Relaxed structures: BiSbTe3

A uniaxial stress strained BiSbTe3 along [010]. Positive strain is tensile. Indices refer to the conventional cell of the ordered crystal (P2/m). On the hexagonal axes of the simpler crystal in which Sb and Bi aren't told apart, [010] is of the type <11-20>. The atoms and the rest of the lattice relaxed, so that the only stress is the imposed one.

BiSbTe3 (P2/m), relaxed in PBE+D3(BJ) (GPAW):
{"group": "P2/m", "cell": {"a": 7.488, "b": 4.307, "c": 10.474, "beta": 103.3}, "sites": [["Bi", "2n", 0.1037, 0.5, 0.8013], ["Sb", "2m", 0.3975, 0, 0.1923], ["Te", "1a", 0, 0, 0], ["Te", "1e", 0.5, 0.5, 0], ["Te", "2m", 0.2259, 0, 0.6321], ["Te", "2n", 0.2928, 0.5, 0.3597]]}

BiSbTe3 (P2/m), +1% uniaxial strain along [010], relaxed in PBE+D3(BJ) (GPAW):
{"group": "P2/m", "cell": {"a": 7.47, "b": 4.351, "c": 10.415, "beta": 102.97}, "sites": [["Bi", "2n", 0.1036, 0.5, 0.8012], ["Sb", "2m", 0.3977, 0, 0.1925], ["Te", "1a", 0, 0, 0], ["Te", "1e", 0.5, 0.5, 0], ["Te", "2m", 0.2259, 0, 0.632], ["Te", "2n", 0.2928, 0.5, 0.3598]]}

BiSbTe3 (P2/m), +2% uniaxial strain along [010], relaxed in PBE+D3(BJ) (GPAW):
{"group": "P2/m", "cell": {"a": 7.451, "b": 4.395, "c": 10.359, "beta": 102.64}, "sites": [["Bi", "2n", 0.1036, 0.5, 0.801], ["Sb", "2m", 0.3978, 0, 0.1926], ["Te", "1a", 0, 0, 0], ["Te", "1e", 0.5, 0.5, 0], ["Te", "2m", 0.226, 0, 0.6318], ["Te", "2n", 0.2927, 0.5, 0.3599]]}

BiSbTe3 (P2/m), +3% uniaxial strain along [010], relaxed in PBE+D3(BJ) (GPAW):
{"group": "P2/m", "cell": {"a": 7.432, "b": 4.438, "c": 10.3, "beta": 102.32}, "sites": [["Bi", "2n", 0.1036, 0.5, 0.8007], ["Sb", "2m", 0.3978, 0, 0.1928], ["Te", "1a", 0, 0, 0], ["Te", "1e", 0.5, 0.5, 0], ["Te", "2m", 0.2259, 0, 0.6315], ["Te", "2n", 0.2927, 0.5, 0.3601]]}

BiSbTe3 (P2/m), +3% uniaxial strain along [010], other dimensions held, relaxed in PBE+D3(BJ) (GPAW):
{"group": "P2/m", "cell": {"a": 7.489, "b": 4.438, "c": 10.47, "beta": 103.3}, "sites": [["Bi", "2n", 0.101, 0.5, 0.8027], ["Sb", "2m", 0.4003, 0, 0.1911], ["Te", "1a", 0, 0, 0], ["Te", "1e", 0.5, 0.5, 0], ["Te", "2m", 0.2215, 0, 0.6357], ["Te", "2n", 0.2972, 0.5, 0.3562]]}
